Relaxed structures: TaZn2

In TaZn2, one Zn atom in 24 (6-fold site) was replaced by Li, In or Hg. All runs used one cell of 36 atoms, in which the atoms and the lattice relaxed.

TaZn2 (P63/mmc), relaxed in r2SCAN:
{"group": "P6_3/mmc", "cell": {"a": 5.008, "c": 8.036}, "sites": [["Ta", "4f", "1/3", "2/3", 0.068], ["Zn", "2a", 0, 0, 0], ["Zn", "6h", 0.1724, 0.3448, 0.75]]}

TaZn2 (P63/mmc), relaxed in PBEsol:
{"group": "P6_3/mmc", "cell": {"a": 4.984, "c": 7.995}, "sites": [["Ta", "4f", "1/3", "2/3", 0.0681], ["Zn", "2a", 0, 0, 0], ["Zn", "6h", 0.1725, 0.3449, 0.75]]}

TaZn2 (P63/mmc), relaxed in HSE12:
{"group": "P6_3/mmc", "cell": {"a": 5.041, "c": 8.085}, "sites": [["Ta", "4f", "1/3", "2/3", 0.0682], ["Zn", "2a", 0, 0, 0], ["Zn", "6h", 0.1727, 0.3455, 0.75]]}

TaZn2 (P63/mmc), relaxed in HSE06:
{"group": "P6_3/mmc", "cell": {"a": 5.044, "c": 8.086}, "sites": [["Ta", "4f", "1/3", "2/3", 0.0684], ["Zn", "2a", 0, 0, 0], ["Zn", "6h", 0.1727, 0.3455, 0.75]]}

Li substituting for Zn (6-fold site) in TaZn2 (P63/mmc), 1 in 24, relaxed in r2SCAN:
{"group": "P-31m", "cell": {"a": 8.684, "c": 8.011}, "sites": [["Li", "1a", 0, 0, 0], ["Ta", "6k", 0, 0.3323, 0.5679], ["Ta", "6k", 0, 0.3356, 0.932], ["Zn", "1b", 0, 0, 0.5], ["Zn", "2c", "1/3", "2/3", 0], ["Zn", "2d", "1/3", "2/3", 0.5], ["Zn", "6k", 0, 0.1704, 0.2439], ["Zn", "12l", 0.1609, 0.4933, 0.2507]]}

Li substituting for Zn (6-fold site) in TaZn2 (P63/mmc), 1 in 24, relaxed in PBEsol:
{"group": "P-31m", "cell": {"a": 8.642, "c": 7.964}, "sites": [["Li", "1a", 0, 0, 0], ["Ta", "6k", 0, 0.3322, 0.568], ["Ta", "6k", 0, 0.3354, 0.9319], ["Zn", "1b", 0, 0, 0.5], ["Zn", "2c", "1/3", "2/3", 0], ["Zn", "2d", "1/3", "2/3", 0.5], ["Zn", "6k", 0, 0.1703, 0.2436], ["Zn", "12l", 0.1608, 0.4932, 0.2507]]}

Li substituting for Zn (6-fold site) in TaZn2 (P63/mmc), 1 in 24, relaxed in HSE12:
{"group": "P-31m", "cell": {"a": 8.744, "c": 8.056}, "sites": [["Li", "1a", 0, 0, 0], ["Ta", "6k", 0, 0.3323, 0.5684], ["Ta", "6k", 0, 0.3361, 0.9315], ["Zn", "1b", 0, 0, 0.5], ["Zn", "2c", "1/3", "2/3", 0], ["Zn", "2d", "1/3", "2/3", 0.5], ["Zn", "6k", 0, 0.1707, 0.2432], ["Zn", "12l", 0.1606, 0.4929, 0.2507]]}

Li substituting for Zn (6-fold site) in TaZn2 (P63/mmc), 1 in 24, relaxed in HSE06:
{"group": "P-31m", "cell": {"a": 8.749, "c": 8.056}, "sites": [["Li", "1a", 0, 0, 0], ["Ta", "6k", 0, 0.3323, 0.5685], ["Ta", "6k", 0, 0.336, 0.9314], ["Zn", "1b", 0, 0, 0.5], ["Zn", "2c", "1/3", "2/3", 0], ["Zn", "2d", "1/3", "2/3", 0.5], ["Zn", "6k", 0, 0.1707, 0.2431], ["Zn", "12l", 0.1606, 0.4929, 0.2508]]}

In substituting for Zn (6-fold site) in TaZn2 (P63/mmc), 1 in 24, relaxed in r2SCAN:
{"group": "P-31m", "cell": {"a": 8.704, "c": 8.097}, "sites": [["In", "1a", 0, 0, 0], ["Ta", "6k", 0, 0.3357, 0.5686], ["Ta", "6k", 0, 0.337, 0.9315], ["Zn", "1b", 0, 0, 0.5], ["Zn", "2c", "1/3", "2/3", 0], ["Zn", "2d", "1/3", "2/3", 0.5], ["Zn", "6k", 0, 0.1766, 0.2612], ["Zn", "12l", 0.1615, 0.4952, 0.2496]]}

In substituting for Zn (6-fold site) in TaZn2 (P63/mmc), 1 in 24, relaxed in PBEsol:
{"group": "P-31m", "cell": {"a": 8.662, "c": 8.054}, "sites": [["In", "1a", 0, 0, 0], ["Ta", "6k", 0, 0.3358, 0.5688], ["Ta", "6k", 0, 0.337, 0.9312], ["Zn", "1b", 0, 0, 0.5], ["Zn", "2c", "1/3", "2/3", 0], ["Zn", "2d", "1/3", "2/3", 0.5], ["Zn", "6k", 0, 0.1765, 0.2613], ["Zn", "12l", 0.1615, 0.4951, 0.2495]]}

In substituting for Zn (6-fold site) in TaZn2 (P63/mmc), 1 in 24, relaxed in HSE12:
{"group": "P-31m", "cell": {"a": 8.755, "c": 8.142}, "sites": [["In", "1a", 0, 0, 0], ["Ta", "6k", 0, 0.3357, 0.5689], ["Ta", "6k", 0, 0.3365, 0.9312], ["Zn", "1b", 0, 0, 0.5], ["Zn", "2c", "1/3", "2/3", 0], ["Zn", "2d", "1/3", "2/3", 0.5], ["Zn", "6k", 0, 0.1765, 0.2607], ["Zn", "12l", 0.1611, 0.4948, 0.2495]]}

In substituting for Zn (6-fold site) in TaZn2 (P63/mmc), 1 in 24, relaxed in HSE06:
{"group": "P-31m", "cell": {"a": 8.76, "c": 8.145}, "sites": [["In", "1a", 0, 0, 0], ["Ta", "6k", 0, 0.3357, 0.5689], ["Ta", "6k", 0, 0.3366, 0.9311], ["Zn", "1b", 0, 0, 0.5], ["Zn", "2c", "1/3", "2/3", 0], ["Zn", "2d", "1/3", "2/3", 0.5], ["Zn", "6k", 0, 0.1765, 0.2609], ["Zn", "12l", 0.1611, 0.4948, 0.2495]]}

Hg substituting for Zn (6-fold site) in TaZn2 (P63/mmc), 1 in 24, relaxed in r2SCAN:
{"group": "P-31m", "cell": {"a": 8.707, "c": 8.084}, "sites": [["Hg", "1a", 0, 0, 0], ["Ta", "6k", 0, 0.3354, 0.5686], ["Ta", "6k", 0, 0.3374, 0.9312], ["Zn", "1b", 0, 0, 0.5], ["Zn", "2c", "1/3", "2/3", 0], ["Zn", "2d", "1/3", "2/3", 0.5], ["Zn", "6k", 0, 0.176, 0.2598], ["Zn", "12l", 0.1615, 0.4948, 0.2495]]}

Hg substituting for Zn (6-fold site) in TaZn2 (P63/mmc), 1 in 24, relaxed in PBEsol:
{"group": "P-31m", "cell": {"a": 8.664, "c": 8.042}, "sites": [["Hg", "1a", 0, 0, 0], ["Ta", "6k", 0, 0.3355, 0.5688], ["Ta", "6k", 0, 0.3372, 0.9309], ["Zn", "1b", 0, 0, 0.5], ["Zn", "2c", "1/3", "2/3", 0], ["Zn", "2d", "1/3", "2/3", 0.5], ["Zn", "6k", 0, 0.176, 0.2599], ["Zn", "12l", 0.1614, 0.4948, 0.2495]]}

Hg substituting for Zn (6-fold site) in TaZn2 (P63/mmc), 1 in 24, relaxed in HSE12:
{"group": "P-31m", "cell": {"a": 8.76, "c": 8.127}, "sites": [["Hg", "1a", 0, 0, 0], ["Ta", "6k", 0, 0.3354, 0.5686], ["Ta", "6k", 0, 0.3372, 0.9311], ["Zn", "1b", 0, 0, 0.5], ["Zn", "2c", "1/3", "2/3", 0], ["Zn", "2d", "1/3", "2/3", 0.5], ["Zn", "6k", 0, 0.1758, 0.259], ["Zn", "12l", 0.1611, 0.4944, 0.2495]]}

Hg substituting for Zn (6-fold site) in TaZn2 (P63/mmc), 1 in 24, relaxed in HSE06:
{"group": "P-31m", "cell": {"a": 8.766, "c": 8.129}, "sites": [["Hg", "1a", 0, 0, 0], ["Ta", "6k", 0, 0.3354, 0.5688], ["Ta", "6k", 0, 0.3372, 0.9308], ["Zn", "1b", 0, 0, 0.5], ["Zn", "2c", "1/3", "2/3", 0], ["Zn", "2d", "1/3", "2/3", 0.5], ["Zn", "6k", 0, 0.1759, 0.2591], ["Zn", "12l", 0.1611, 0.4944, 0.2495]]}
